Relaxed structures: BeZn2O3

In BeZn2O3, every Zn atom was replaced by Mg, Mn or Cd. Each began in the structure of BeZn2O3, and the atoms and the lattice relaxed within its symmetry.

BeZn2O3 (Imm2), relaxed in optB86b-vdW (VASP):
{"group": "Imm2", "cell": {"a": 3.003, "b": 9.168, "c": 4.407}, "sites": [["Be", "2a", 0, 0, 0.0022], ["O", "2b", 0, 0.5, 0.2993], ["O", "4d", 0, 0.148, 0.2109], ["Zn", "4d", 0, 0.3382, 0.0005]]}

BeZn2O3 (Imm2), relaxed in SCAN+rVV10 (VASP):
{"group": "Imm2", "cell": {"a": 2.981, "b": 9.093, "c": 4.357}, "sites": [["Be", "2a", 0, 0, 0.0028], ["O", "2b", 0, 0.5, 0.2989], ["O", "4d", 0, 0.1482, 0.211], ["Zn", "4d", 0, 0.3383, 0.0003]]}

BeZn2O3 (Imm2), relaxed in r2SCAN+rVV10 (our DFT code):
{"group": "Imm2", "cell": {"a": 2.973, "b": 9.083, "c": 4.363}, "sites": [["Be", "2a", 0, 0, 0.9976], ["O", "2b", 0, 0.5, 0.7018], ["O", "4d", 0, 0.1483, 0.7887], ["Zn", "4d", 0, 0.3381, 0.9995]]}

BeZn2O3 (Imm2), relaxed in HSE06 (our DFT code):
{"group": "Imm2", "cell": {"a": 3.001, "b": 9.122, "c": 4.368}, "sites": [["Be", "2a", 0, 0, 0.9959], ["O", "2b", 0, 0.5, 0.7016], ["O", "4d", 0, 0.1483, 0.7884], ["Zn", "4d", 0, 0.3384, 0.0008]]}

BeMg2O3 (Imm2), relaxed in r2SCAN (our DFT code):
{"group": "Imm2", "cell": {"a": 3.04, "b": 9.155, "c": 4.321}, "sites": [["Be", "2a", 0, 0, 0.9922], ["Mg", "4d", 0, 0.3381, 0.0042], ["O", "2b", 0, 0.5, 0.7066], ["O", "4d", 0, 0.1503, 0.7842]]}

BeMg2O3 (Imm2), relaxed in PBEsol (our DFT code):
{"group": "Imm2", "cell": {"a": 3.044, "b": 9.18, "c": 4.325}, "sites": [["Be", "2a", 0, 0, 0.0071], ["Mg", "4d", 0, 0.3382, 0.9961], ["O", "2b", 0, 0.5, 0.2949], ["O", "4d", 0, 0.15, 0.215]]}

BeMg2O3 (Imm2), relaxed in r2SCAN+rVV10 (our DFT code):
{"group": "Imm2", "cell": {"a": 3.033, "b": 9.142, "c": 4.313}, "sites": [["Be", "2a", 0, 0, 0.9926], ["Mg", "4d", 0, 0.3381, 0.004], ["O", "2b", 0, 0.5, 0.7065], ["O", "4d", 0, 0.1503, 0.7843]]}

BeMg2O3 (Imm2), relaxed in HSE06 (our DFT code):
{"group": "Imm2", "cell": {"a": 3.04, "b": 9.147, "c": 4.315}, "sites": [["Be", "2a", 0, 0, 0.9918], ["Mg", "4d", 0, 0.3382, 0.0044], ["O", "2b", 0, 0.5, 0.7064], ["O", "4d", 0, 0.1502, 0.7844]]}

BeMn2O3 (Imm2), spin-polarized, not the ground state, relaxed in PBEsol (our DFT code):
{"group": "Imm2", "cell": {"a": 3.03, "b": 9.447, "c": 4.486}, "sites": [["Be", "2a", 0, 0, 0.0026], ["Mn", "4d", 0, 0.3389, 0.0048], ["O", "2b", 0, 0.5, 0.3038], ["O", "4d", 0, 0.1446, 0.2041]]}

BeMn2O3 (Imm2), spin-polarized, not the ground state, relaxed in r2SCAN+rVV10 (our DFT code):
{"group": "Imm2", "cell": {"a": 3.04, "b": 9.463, "c": 4.5}, "sites": [["Be", "2a", 0, 0, 0.0044], ["Mn", "4d", 0, 0.3389, 0.0042], ["O", "2b", 0, 0.5, 0.305], ["O", "4d", 0, 0.1442, 0.2032]]}

BeMn2O3 (Imm2), spin-polarized, not the ground state, relaxed in HSE06 (our DFT code):
{"group": "Imm2", "cell": {"a": 3.076, "b": 9.479, "c": 4.505}, "sites": [["Be", "2a", 0, 0, 0.007], ["Mn", "4d", 0, 0.3392, 0.0019], ["O", "2b", 0, 0.5, 0.3055], ["O", "4d", 0, 0.1443, 0.204]]}

BeCd2O3 (Imm2), relaxed in r2SCAN (our DFT code):
{"group": "Imm2", "cell": {"a": 3.137, "b": 9.85, "c": 4.791}, "sites": [["Be", "2a", 0, 0, 0.0085], ["Cd", "4d", 0, 0.3406, 0.006], ["O", "2b", 0, 0.5, 0.3233], ["O", "4d", 0, 0.1384, 0.1902]]}

BeCd2O3 (Imm2), relaxed in PBEsol (our DFT code):
{"group": "Imm2", "cell": {"a": 3.123, "b": 9.818, "c": 4.783}, "sites": [["Be", "2a", 0, 0, 0.0067], ["Cd", "4d", 0, 0.3408, 0.0064], ["O", "2b", 0, 0.5, 0.3241], ["O", "4d", 0, 0.1388, 0.1904]]}

BeCd2O3 (Imm2), relaxed in optB86b-vdW (VASP):
{"group": "Imm2", "cell": {"a": 3.145, "b": 9.91, "c": 4.835}, "sites": [["Be", "2a", 0, 0, 0.9928], ["Cd", "4d", 0, 0.3407, 0.9932], ["O", "2b", 0, 0.5, 0.675], ["O", "4d", 0, 0.1382, 0.8108]]}

BeCd2O3 (Imm2), relaxed in SCAN+rVV10 (VASP):
{"group": "Imm2", "cell": {"a": 3.124, "b": 9.844, "c": 4.795}, "sites": [["Be", "2a", 0, 0, 0.0079], ["Cd", "4d", 0, 0.3408, 0.0072], ["O", "2b", 0, 0.5, 0.3244], ["O", "4d", 0, 0.138, 0.1888]]}

BeCd2O3 (Imm2), relaxed in r2SCAN+rVV10 (our DFT code):
{"group": "Imm2", "cell": {"a": 3.115, "b": 9.826, "c": 4.783}, "sites": [["Be", "2a", 0, 0, 0.0076], ["Cd", "4d", 0, 0.3406, 0.0069], ["O", "2b", 0, 0.5, 0.3235], ["O", "4d", 0, 0.1384, 0.1897]]}

BeMn2O3 (Imm2), held on the lattice of BeZn2O3, spin-polarized, relaxed in r2SCAN (our DFT code):
{"group": "Imm2", "cell": {"a": 2.985, "b": 9.104, "c": 4.372}, "sites": [["Be", "2a", 0, 0, 0.0004], ["Mn", "4d", 0, 0.3396, 0.0032], ["O", "2b", 0, 0.5, 0.3112], ["O", "4d", 0, 0.1443, 0.2031]]}

BeMn2O3 (Imm2), held on the lattice of BeZn2O3, spin-polarized, relaxed in PBEsol (our DFT code):
{"group": "Imm2", "cell": {"a": 2.983, "b": 9.098, "c": 4.368}, "sites": [["Be", "2a", 0, 0, 0.9976], ["Mn", "4d", 0, 0.3393, 0.0048], ["O", "2b", 0, 0.5, 0.3096], ["O", "4d", 0, 0.145, 0.2036]]}

BeMn2O3 (Imm2), held on the lattice of BeZn2O3, spin-polarized, relaxed in r2SCAN+rVV10 (our DFT code):
{"group": "Imm2", "cell": {"a": 2.973, "b": 9.083, "c": 4.363}, "sites": [["Be", "2a", 0, 0, 0.0001], ["Mn", "4d", 0, 0.3396, 0.9964], ["O", "2b", 0, 0.5, 0.6886], ["O", "4d", 0, 0.1443, 0.7971]]}

BeMn2O3 (Imm2), held on the lattice of BeZn2O3, spin-polarized, relaxed in HSE06 (our DFT code):
{"group": "Imm2", "cell": {"a": 3.001, "b": 9.122, "c": 4.368}, "sites": [["Be", "2a", 0, 0, 0.002], ["Mn", "4d", 0, 0.3397, 0.002], ["O", "2b", 0, 0.5, 0.3114], ["O", "4d", 0, 0.1444, 0.2033]]}
